Relaxed structures: K3HWOS4

In K3HWOS4, one W atom in 4 was replaced by V, Nb or Ta. All runs used one cell of 40 atoms, in which the atoms and the lattice relaxed.

K3HWOS4 (Pmn21), relaxed in r2SCAN:
{"group": "Pmn2_1", "cell": {"a": 9.616, "b": 6.41, "c": 8.14}, "sites": [["H", "2a", 0, 0.5911, 0.8252], ["K", "2a", 0, 0.9998, 0.9996], ["K", "4b", 0.228, 0.6075, 0.2544], ["O", "2a", 0, 0.8699, 0.3178], ["S", "2a", 0, 0.3393, 0.4741], ["S", "2a", 0, 0.4969, 0.973], ["S", "4b", 0.1869, 0.9025, 0.6469], ["W", "2a", 0, 0.9976, 0.5076]]}

K3HWOS4 (Pmn21), relaxed in r2SCAN+rVV10:
{"group": "Pmn2_1", "cell": {"a": 9.513, "b": 6.339, "c": 8.036}, "sites": [["H", "2a", 0, 0.5911, 0.8226], ["K", "2a", 0, 0.9995, 0.9986], ["K", "4b", 0.2286, 0.6078, 0.254], ["O", "2a", 0, 0.8678, 0.3162], ["S", "2a", 0, 0.3422, 0.4749], ["S", "2a", 0, 0.4964, 0.9728], ["S", "4b", 0.1888, 0.8998, 0.6493], ["W", "2a", 0, 0.9967, 0.5084]]}

V substituting for W in K3HWOS4 (Pmn21), 1 in 4, spin-polarized, relaxed in r2SCAN:
40
Lattice="0 6.4315 8.119 0 -6.3839 8.0814 9.6085 -6.4077 -0.0188" pbc="T T T"
K 2.168 -2.511 2.06
H 4.799 -3.775 2.604
O 0 -0.83 2.568
S 4.769 -3.192 3.817
S 0 2.172 3.854
W 0 -0.017 4.118
K 4.828 -0.013 4.051
S 7.809 -7.031 5.231
S 1.8 -0.623 5.25
K 2.569 -3.887 6.121
K 6.958 -3.893 6.074
K 2.651 2.515 6.092
O 4.768 -5.559 6.593
O 4.84 0.849 6.611
H 0 3.865 6.592
H 0 -2.545 6.709
S 0 3.283 7.805
S 4.804 -8.561 7.878
S 0 -3.152 7.911
S 4.804 -2.153 7.897
W 4.79 -6.37 8.142
K 0 -6.318 8.068
W 4.818 0.038 8.161
K 0 0.064 8.155
S 3.004 -5.76 9.292
S 6.595 -5.738 9.253
S 6.604 0.647 9.31
S 3.013 0.67 9.272
K 7.436 -8.855 10.185
K 7.441 -2.487 10.16
K 2.173 -2.448 10.204
H 4.81 -3.751 10.704
O 0 -0.802 10.712
S 4.839 -3.168 11.918
S 0 2.118 11.93
V 0 -0.028 12.154
K 4.781 0.011 12.151
S 7.891 -7.038 13.326
S 1.718 -0.63 13.345
K 7.039 -3.863 14.221

V substituting for W in K3HWOS4 (Pmn21), 1 in 4, spin-polarized, relaxed in PBEsol:
40
Lattice="0 6.3696 8.0436 0 -6.2977 7.9868 9.5136 -6.3337 -0.0284" pbc="T T T"
K 2.14 -2.475 2.038
H 4.751 -3.763 2.529
O 0 -0.815 2.522
S 4.715 -3.164 3.753
S 0 2.175 3.847
K 4.794 -0.026 4.005
W 0 -0.015 4.084
S 7.719 -6.964 5.188
S 1.794 -0.63 5.216
K 2.531 -3.852 6.038
K 6.883 -3.839 5.985
K 2.63 2.495 6.013
O 4.721 -5.483 6.497
O 4.792 0.851 6.526
H 0 3.926 6.475
H 0 -2.456 6.602
S 0 3.294 7.684
S 4.765 -8.471 7.819
S 0 -3.083 7.812
S 4.749 -2.138 7.848
K 0 -6.206 7.961
W 4.746 -6.28 8.059
K 0 0.094 8.07
W 4.768 0.053 8.087
S 2.966 -5.661 9.21
S 6.545 -5.632 9.167
S 2.969 0.702 9.196
S 6.548 0.672 9.238
K 7.366 -8.73 10.064
K 2.148 -2.396 10.093
K 7.374 -2.439 10.053
H 4.762 -3.727 10.544
O 0 -0.784 10.595
S 4.798 -3.128 11.768
S 0 2.115 11.847
K 4.72 0.01 12.02
V 0 -0.029 12.052
S 7.806 -6.985 13.206
S 1.707 -0.651 13.234
K 6.983 -3.816 14.053

Nb substituting for W in K3HWOS4 (Pmn21), 1 in 4, spin-polarized, relaxed in r2SCAN:
40
Lattice="0 6.4716 8.1767 0 -6.375 8.1009 9.6274 -6.4233 -0.0379" pbc="T T T"
K 2.173 -2.491 2.073
H 4.792 -3.787 2.605
O 0 -0.789 2.581
S 4.785 -3.191 3.812
S 0 2.207 3.876
W 0 0.016 4.134
K 4.834 -0.005 4.092
S 7.827 -7.012 5.228
S 1.801 -0.589 5.266
K 2.6 -3.872 6.13
K 6.969 -3.869 6.081
K 2.658 2.554 6.119
O 4.81 -5.535 6.627
H 0 -2.605 6.662
O 4.818 0.888 6.665
H 0 3.94 6.669
S 4.831 -8.544 7.894
S 0 -3.162 7.887
S 4.796 -2.12 7.932
S 0 3.313 7.86
K 0 -6.305 8.118
W 4.82 -6.354 8.172
K 0 0.046 8.15
W 4.807 0.069 8.21
S 3.03 -5.748 9.319
S 6.623 -5.729 9.294
S 3.005 0.694 9.331
S 6.597 0.675 9.357
K 7.442 -8.892 10.141
K 2.185 -2.469 10.179
K 7.454 -2.443 10.212
H 4.835 -3.739 10.744
O 0 -0.843 10.679
S 4.842 -3.143 11.951
S 0 2.286 11.992
Nb 0 0.004 12.235
K 4.793 0.043 12.231
S 7.806 -7.054 13.474
S 1.822 -0.631 13.512
K 7.028 -3.824 14.269

Nb substituting for W in K3HWOS4 (Pmn21), 1 in 4, spin-polarized, relaxed in PBEsol:
40
Lattice="0 6.397 8.0918 0 -6.3012 8.0166 9.5286 -6.3491 -0.0376" pbc="T T T"
K 2.143 -2.464 2.051
H 4.743 -3.793 2.537
O 0 -0.778 2.533
S 4.735 -3.174 3.751
S 0 2.202 3.869
K 4.797 -0.027 4.049
W 0 0.011 4.1
S 7.734 -6.955 5.195
S 1.794 -0.606 5.232
K 2.564 -3.847 6.047
K 6.904 -3.822 6.003
K 2.625 2.527 6.041
O 4.763 -5.465 6.543
H 0 -2.526 6.554
O 4.765 0.884 6.581
H 0 3.966 6.573
S 4.788 -8.463 7.847
S 0 -3.107 7.788
S 0 3.289 7.758
S 4.741 -2.114 7.885
K 0 -6.222 8.009
W 4.772 -6.272 8.1
K 0 0.069 8.066
W 4.757 0.077 8.138
S 2.987 -5.657 9.248
S 6.566 -5.634 9.225
S 2.963 0.715 9.262
S 6.542 0.692 9.285
K 7.369 -8.776 10.037
K 2.16 -2.427 10.074
K 7.385 -2.416 10.105
H 4.785 -3.745 10.591
O 0 -0.832 10.556
S 4.793 -3.126 11.805
S 0 2.275 11.914
Nb 0 -0.006 12.129
K 4.731 0.02 12.103
S 7.713 -7.006 13.349
S 1.815 -0.657 13.387
K 6.964 -3.799 14.101

Ta substituting for W in K3HWOS4 (Pmn21), 1 in 4, spin-polarized, relaxed in r2SCAN:
40
Lattice="0 6.4708 8.1745 0 -6.3777 8.1015 9.6288 -6.4242 -0.0365" pbc="T T T"
K 2.177 -2.492 2.073
H 4.8 -3.784 2.604
O 0 -0.795 2.584
S 4.789 -3.19 3.812
S 0 2.2 3.879
W 0 0.01 4.138
K 4.833 -0.003 4.088
S 7.828 -7.019 5.232
S 1.801 -0.595 5.269
K 2.604 -3.872 6.13
K 6.972 -3.873 6.083
K 2.657 2.551 6.119
O 4.809 -5.538 6.625
H 0 -2.61 6.657
O 4.82 0.887 6.661
H 0 3.934 6.673
S 4.831 -8.545 7.895
S 0 -3.171 7.88
S 4.798 -2.121 7.932
S 0 3.307 7.863
K 0 -6.312 8.122
W 4.819 -6.355 8.171
K 0 0.04 8.166
W 4.81 0.069 8.207
S 3.028 -5.749 9.317
S 6.62 -5.727 9.292
S 3.009 0.697 9.329
S 6.601 0.676 9.353
K 7.454 -8.887 10.145
K 2.175 -2.463 10.181
K 7.452 -2.446 10.211
H 4.829 -3.738 10.742
O 0 -0.853 10.682
S 4.839 -3.144 11.95
S 0 2.277 11.982
Ta 0 0.003 12.246
K 4.796 0.043 12.226
S 7.803 -7.053 13.465
S 1.825 -0.628 13.501
K 7.025 -3.826 14.268

Ta substituting for W in K3HWOS4 (Pmn21), 1 in 4, spin-polarized, relaxed in PBEsol:
40
Lattice="0 6.3935 8.0866 0 -6.3074 8.019 9.5312 -6.3505 -0.0338" pbc="T T T"
K 2.147 -2.466 2.052
H 4.751 -3.796 2.538
O 0 -0.784 2.535
S 4.743 -3.175 3.752
S 0 2.196 3.87
K 4.794 -0.028 4.045
W 0 0.005 4.102
S 7.737 -6.962 5.2
S 1.794 -0.612 5.234
K 2.571 -3.852 6.045
K 6.91 -3.825 6.009
K 2.621 2.525 6.043
O 4.766 -5.47 6.545
H 0 -2.532 6.548
O 4.765 0.881 6.578
H 0 3.95 6.582
S 0 -3.121 7.777
S 0 3.273 7.767
S 4.791 -8.467 7.85
S 4.741 -2.117 7.884
K 0 -6.239 8.01
W 4.772 -6.276 8.101
K 0 0.061 8.076
W 4.759 0.074 8.135
S 2.985 -5.662 9.245
S 6.562 -5.636 9.229
S 2.969 0.714 9.263
S 6.547 0.688 9.279
K 7.38 -8.775 10.043
K 2.151 -2.424 10.076
K 7.385 -2.423 10.105
H 4.78 -3.753 10.591
O 0 -0.839 10.551
S 4.789 -3.132 11.805
S 0 2.269 11.908
Ta 0 -0.009 12.137
K 4.737 0.015 12.098
S 7.707 -7.01 13.337
S 1.824 -0.659 13.371
K 6.96 -3.809 14.098

Ta substituting for W in K3HWOS4 (Pmn21), 1 in 4, spin-polarized, relaxed in r2SCAN+rVV10:
40
Lattice="0 6.3989 8.0678 0 -6.3107 7.9988 9.5264 -6.3548 -0.0345" pbc="T T T"
K 2.158 -2.466 2.04
H 4.751 -3.746 2.548
O 0 -0.801 2.538
S 4.739 -3.155 3.759
S 0 2.193 3.834
K 4.787 -0.005 4.03
W 0 0.003 4.091
S 7.726 -6.959 5.186
S 1.8 -0.604 5.221
K 2.568 -3.835 6.044
K 6.904 -3.837 6.001
K 2.622 2.518 6.036
O 4.756 -5.464 6.53
H 0 -2.589 6.548
O 4.771 0.891 6.565
H 0 3.889 6.563
S 4.779 -8.472 7.798
S 0 -3.136 7.779
S 4.747 -2.117 7.833
S 0 3.267 7.759
K 0 -6.244 8.01
K 0 0.043 8.05
W 4.767 -6.283 8.074
W 4.759 0.072 8.109
S 2.98 -5.673 9.223
S 6.567 -5.652 9.194
S 2.959 0.703 9.228
S 6.546 0.682 9.257
K 7.368 -8.794 10.013
K 2.158 -2.439 10.047
K 7.368 -2.422 10.073
O 0 -0.855 10.534
H 4.776 -3.702 10.581
S 4.787 -3.111 11.792
S 0 2.272 11.835
Ta 0 -0.001 12.098
K 4.739 0.039 12.064
S 7.705 -6.997 13.317
S 1.822 -0.643 13.352
K 6.958 -3.791 14.077
